Relaxed structures: Sr2NiWO6

In Sr2NiWO6, every W atom was replaced by Mo or Te. Each began in the structure of Sr2NiWO6, and the atoms and the lattice relaxed within its symmetry.

Sr2NiMoO6 (I4/m), spin-polarized, not the ground state, relaxed in PBE:
{"group": "I4/m", "cell": {"a": 5.571, "c": 7.986}, "sites": [["Mo", "2b", 0, 0, 0.5], ["Ni", "2a", 0, 0, 0], ["O", "4e", 0, 0, 0.258], ["O", "8h", 0.2047, 0.2792, 0.5], ["Sr", "4d", 0, 0.5, 0.25]]}
